Relaxed structures: PbAs2O6

In PbAs2O6, a fraction x of the As atoms was replaced by Sb. Every composition used one cell of 9 atoms with 2 of these sites, and the atoms and the lattice relaxed.

PbAs2O6 (P-31m), relaxed in PBE (VASP):
{"group": "P-31m", "cell": {"a": 4.976, "c": 5.561}, "sites": [["As", "2d", "1/3", "2/3", 0.5], ["O", "6k", 0, 0.3851, 0.3097], ["Pb", "1a", 0, 0, 0]]}
